Relaxed structures: Sb2B3N5

A uniaxial stress strained Sb2B3N5 along [0001]. Positive strain is tensile. Indices refer to the conventional cell of the ordered crystal (R3m). The atoms and the rest of the lattice relaxed, so that the only stress is the imposed one.

Sb2B3N5 (R3m), -2% uniaxial strain along [0001], relaxed in PBEsol (VASP):
{"group": "R3m", "cell": {"a": 2.841, "c": 39.807}, "sites": [["B", "3a", 0, 0, 0.1981], ["B", "3a", 0, 0, 0.5828], ["B", "3a", 0, 0, 0.8139], ["N", "3a", 0, 0, 0.1599], ["N", "3a", 0, 0, 0.3523], ["N", "3a", 0, 0, 0.5441], ["N", "3a", 0, 0, 0.7766], ["N", "3a", 0, 0, 0.9272], ["Sb", "3a", 0, 0, 0.4092], ["Sb", "3a", 0, 0, 0.9858]]}

Sb2B3N5 (R3m), -1% uniaxial strain along [0001], relaxed in PBEsol (VASP):
{"group": "R3m", "cell": {"a": 2.839, "c": 40.213}, "sites": [["B", "3a", 0, 0, 0.198], ["B", "3a", 0, 0, 0.5826], ["B", "3a", 0, 0, 0.814], ["N", "3a", 0, 0, 0.16], ["N", "3a", 0, 0, 0.3521], ["N", "3a", 0, 0, 0.5439], ["N", "3a", 0, 0, 0.7769], ["N", "3a", 0, 0, 0.9268], ["Sb", "3a", 0, 0, 0.4097], ["Sb", "3a", 0, 0, 0.9859]]}

Sb2B3N5 (R3m), +1% uniaxial strain along [0001], relaxed in PBEsol (VASP):
{"group": "R3m", "cell": {"a": 2.837, "c": 41.026}, "sites": [["B", "3a", 0, 0, 0.1979], ["B", "3a", 0, 0, 0.582], ["B", "3a", 0, 0, 0.8144], ["N", "3a", 0, 0, 0.1603], ["N", "3a", 0, 0, 0.3512], ["N", "3a", 0, 0, 0.5436], ["N", "3a", 0, 0, 0.7777], ["N", "3a", 0, 0, 0.9258], ["Sb", "3a", 0, 0, 0.4111], ["Sb", "3a", 0, 0, 0.9861]]}

Sb2B3N5 (R3m), +2% uniaxial strain along [0001], relaxed in PBEsol (VASP):
{"group": "R3m", "cell": {"a": 2.837, "c": 41.432}, "sites": [["B", "3a", 0, 0, 0.1853], ["B", "3a", 0, 0, 0.4184], ["B", "3a", 0, 0, 0.8022], ["N", "3a", 0, 0, 0.0748], ["N", "3a", 0, 0, 0.2217], ["N", "3a", 0, 0, 0.4566], ["N", "3a", 0, 0, 0.6494], ["N", "3a", 0, 0, 0.8395], ["Sb", "3a", 0, 0, 0.0139], ["Sb", "3a", 0, 0, 0.588]]}

Sb2B3N5 (R3m), +2% uniaxial strain along [0001], other dimensions held, relaxed in PBEsol (VASP):
{"group": "R3m", "cell": {"a": 2.838, "c": 41.432}, "sites": [["B", "3a", 0, 0, 0.1978], ["B", "3a", 0, 0, 0.5816], ["B", "3a", 0, 0, 0.8147], ["N", "3a", 0, 0, 0.1605], ["N", "3a", 0, 0, 0.3506], ["N", "3a", 0, 0, 0.5434], ["N", "3a", 0, 0, 0.7783], ["N", "3a", 0, 0, 0.9252], ["Sb", "3a", 0, 0, 0.412], ["Sb", "3a", 0, 0, 0.986]]}
